Relaxed structures: PdTe2

In PdTe2, one Te atom in 36 was replaced by S, Cl or Se. All runs used one cell of 54 atoms, in which the atoms and the lattice relaxed.

PdTe2 (P-3m1), relaxed in PBEsol (doubtful: the k-mesh, or the interpolation on it, may be too coarse):
{"group": "P-3m1", "cell": {"a": 4.05, "c": 5.04}, "sites": [["Pd", "1a", 0, 0, 0], ["Te", "2d", "1/3", "2/3", 0.2665]]}

S substituting for Te in PdTe2 (P-3m1), 1 in 36, relaxed in r2SCAN (doubtful: the k-mesh, or the interpolation on it, may be too coarse):
{"group": "R3m", "cell": {"a": 12.19, "c": 31.238}, "sites": [["Pd", "9b", 0.1068, 0.2136, 0.8889], ["Pd", "9b", 0.1099, 0.555, 0.3883], ["Pd", "9b", 0.1105, 0.5553, 0.8901], ["Pd", "9b", 0.1106, 0.5553, 0.2222], ["Pd", "9b", 0.1108, 0.5554, 0.0558], ["Pd", "9b", 0.1108, 0.2217, 0.0557], ["S", "3a", 0, 0, 0.9234], ["Te", "3a", 0, 0, 0.0992], ["Te", "3a", 0, 0, 0.2667], ["Te", "3a", 0, 0, 0.4328], ["Te", "3a", 0, 0, 0.5992], ["Te", "3a", 0, 0, 0.7645], ["Te", "9b", 0.2195, 0.4391, 0.8476], ["Te", "9b", 0.2213, 0.4426, 0.5105], ["Te", "9b", 0.2217, 0.4435, 0.3446], ["Te", "9b", 0.2217, 0.4435, 0.1788], ["Te", "9b", 0.2218, 0.4437, 0.0123], ["Te", "9b", 0.2222, 0.4444, 0.6778], ["Te", "18c", 0.0003, 0.333, 0.7662], ["Te", "18c", 0.0037, 0.3361, 0.5999]]}

S substituting for Te in PdTe2 (P-3m1), 1 in 36, relaxed in PBEsol (doubtful: the k-mesh, or the interpolation on it, may be too coarse):
{"group": "R3m", "cell": {"a": 12.109, "c": 30.22}, "sites": [["Pd", "9b", 0.2131, 0.1065, 0.777], ["Pd", "9b", 0.2212, 0.1106, 0.6109], ["Pd", "9b", 0.2214, 0.4428, 0.6118], ["Pd", "9b", 0.222, 0.444, 0.7779], ["Pd", "9b", 0.222, 0.4441, 0.1102], ["Pd", "9b", 0.2221, 0.4442, 0.9443], ["S", "3a", 0, 0, 0.7412], ["Te", "3a", 0, 0, 0.0667], ["Te", "3a", 0, 0, 0.2331], ["Te", "3a", 0, 0, 0.3993], ["Te", "3a", 0, 0, 0.5658], ["Te", "3a", 0, 0, 0.9015], ["Te", "9b", 0.1052, 0.5526, 0.1535], ["Te", "9b", 0.1101, 0.5551, 0.9886], ["Te", "9b", 0.1102, 0.5551, 0.4899], ["Te", "9b", 0.1102, 0.5551, 0.8222], ["Te", "9b", 0.1102, 0.5551, 0.6561], ["Te", "9b", 0.1104, 0.2209, 0.6565], ["Te", "18c", 0.0006, 0.3311, 0.7329], ["Te", "18c", 0.0007, 0.3334, 0.5664]]}

Cl substituting for Te in PdTe2 (P-3m1), 1 in 36, relaxed in r2SCAN (doubtful: the k-mesh, or the interpolation on it, may be too coarse):
{"group": "R3m", "cell": {"a": 12.204, "c": 31.325}, "sites": [["Cl", "3a", 0, 0, 0.9318], ["Pd", "9b", 0.1107, 0.5553, 0.7225], ["Pd", "9b", 0.1108, 0.5554, 0.389], ["Pd", "9b", 0.111, 0.5555, 0.2221], ["Pd", "9b", 0.111, 0.5555, 0.5549], ["Pd", "9b", 0.1111, 0.2221, 0.2224], ["Pd", "9b", 0.1111, 0.5555, 0.0554], ["Te", "3a", 0, 0, 0.1015], ["Te", "3a", 0, 0, 0.267], ["Te", "3a", 0, 0, 0.4329], ["Te", "3a", 0, 0, 0.5997], ["Te", "3a", 0, 0, 0.7659], ["Te", "9b", 0.2214, 0.4427, 0.6793], ["Te", "9b", 0.2218, 0.1109, 0.8447], ["Te", "9b", 0.2219, 0.1109, 0.1793], ["Te", "9b", 0.222, 0.111, 0.5118], ["Te", "9b", 0.2221, 0.111, 0.6784], ["Te", "9b", 0.2222, 0.1111, 0.3453], ["Te", "18c", 0.0002, 0.3334, 0.4323], ["Te", "18c", 0.0022, 0.3354, 0.5987]]}

Cl substituting for Te in PdTe2 (P-3m1), 1 in 36, relaxed in PBEsol (doubtful: the k-mesh, or the interpolation on it, may be too coarse):
{"group": "R3m", "cell": {"a": 12.122, "c": 30.287}, "sites": [["Cl", "3a", 0, 0, 0.9323], ["Pd", "9b", 0.1103, 0.2206, 0.8889], ["Pd", "9b", 0.1106, 0.5553, 0.3888], ["Pd", "9b", 0.111, 0.5555, 0.7224], ["Pd", "9b", 0.111, 0.5555, 0.889], ["Pd", "9b", 0.111, 0.5555, 0.0554], ["Pd", "9b", 0.1111, 0.2222, 0.5554], ["Te", "3a", 0, 0, 0.1019], ["Te", "3a", 0, 0, 0.2672], ["Te", "3a", 0, 0, 0.4335], ["Te", "3a", 0, 0, 0.6002], ["Te", "3a", 0, 0, 0.7662], ["Te", "9b", 0.2214, 0.4428, 0.6782], ["Te", "9b", 0.2216, 0.4431, 0.8453], ["Te", "9b", 0.2217, 0.1109, 0.8441], ["Te", "9b", 0.222, 0.4441, 0.0111], ["Te", "9b", 0.2221, 0.4442, 0.3442], ["Te", "9b", 0.2222, 0.4443, 0.1775], ["Te", "18c", 0, 0.3332, 0.7666], ["Te", "18c", 0.0019, 0.335, 0.5998]]}

Se substituting for Te in PdTe2 (P-3m1), 1 in 36, relaxed in r2SCAN (doubtful: the k-mesh, or the interpolation on it, may be too coarse):
{"group": "R3m", "cell": {"a": 12.207, "c": 31.207}, "sites": [["Pd", "9b", 0.2177, 0.1088, 0.7776], ["Pd", "9b", 0.2218, 0.4435, 0.6116], ["Pd", "9b", 0.2218, 0.1109, 0.6111], ["Pd", "9b", 0.222, 0.4441, 0.7778], ["Pd", "9b", 0.2221, 0.4441, 0.1104], ["Pd", "9b", 0.2221, 0.4443, 0.9444], ["Se", "3a", 0, 0, 0.7386], ["Te", "3a", 0, 0, 0.0674], ["Te", "3a", 0, 0, 0.2339], ["Te", "3a", 0, 0, 0.4003], ["Te", "3a", 0, 0, 0.5675], ["Te", "3a", 0, 0, 0.9017], ["Te", "9b", 0.1079, 0.5539, 0.1534], ["Te", "9b", 0.1105, 0.5552, 0.4888], ["Te", "9b", 0.1105, 0.5552, 0.6552], ["Te", "9b", 0.1106, 0.5553, 0.8213], ["Te", "9b", 0.1106, 0.5553, 0.9879], ["Te", "9b", 0.111, 0.2219, 0.6554], ["Te", "18c", 0.0004, 0.3335, 0.5673], ["Te", "18c", 0.0005, 0.3318, 0.7337]]}

Se substituting for Te in PdTe2 (P-3m1), 1 in 36, relaxed in PBEsol (doubtful: the k-mesh, or the interpolation on it, may be too coarse):
{"group": "R3m", "cell": {"a": 12.126, "c": 30.2}, "sites": [["Pd", "9b", 0.1087, 0.2174, 0.2229], ["Pd", "9b", 0.1099, 0.5549, 0.7217], ["Pd", "9b", 0.1108, 0.2215, 0.389], ["Pd", "9b", 0.1108, 0.5554, 0.5554], ["Pd", "9b", 0.1109, 0.5555, 0.2227], ["Pd", "9b", 0.1109, 0.5555, 0.389], ["Se", "3a", 0, 0, 0.2634], ["Te", "3a", 0, 0, 0.0991], ["Te", "3a", 0, 0, 0.434], ["Te", "3a", 0, 0, 0.6004], ["Te", "3a", 0, 0, 0.7669], ["Te", "3a", 0, 0, 0.9333], ["Te", "9b", 0.2205, 0.441, 0.179], ["Te", "9b", 0.2207, 0.1103, 0.3436], ["Te", "9b", 0.2219, 0.4439, 0.3446], ["Te", "9b", 0.222, 0.4439, 0.5111], ["Te", "9b", 0.222, 0.4439, 0.6775], ["Te", "9b", 0.222, 0.111, 0.1775], ["Te", "18c", 0.0005, 0.3334, 0.1], ["Te", "18c", 0.0016, 0.3345, 0.9336]]}
